Relaxed structures: MgZnSe2

One point defect at a time was put into MgZnSe2: Mg vacancy; Zn vacancy; Zn interstitial. The perfect cell has 36 atoms. Its lattice was held, and the atoms relaxed.

A neutral Zn vacancy in MgZnSe2 (P3m1), 36-atom cell, spin-polarized, relaxed in PBEsol (VASP):
{"group": "R3m", "cell": {"a": 12.257, "c": 20.133}, "sites": [["Mg", "9b", 0.1065, 0.2129, 0.33], ["Mg", "9b", 0.11, 0.555, 0.6694], ["Mg", "9b", 0.1106, 0.2212, 0.6694], ["Se", "3a", 0, 0, 0.2746], ["Se", "3a", 0, 0, 0.6223], ["Se", "3a", 0, 0, 0.9579], ["Se", "9b", 0.1028, 0.5514, 0.7971], ["Se", "9b", 0.1103, 0.2206, 0.4605], ["Se", "9b", 0.111, 0.222, 0.7976], ["Se", "18c", 0.0005, 0.3327, 0.6231], ["Zn", "3a", 0, 0, 0.501], ["Zn", "3a", 0, 0, 0.8368], ["Zn", "18c", 0.0017, 0.3346, 0.1685]]}
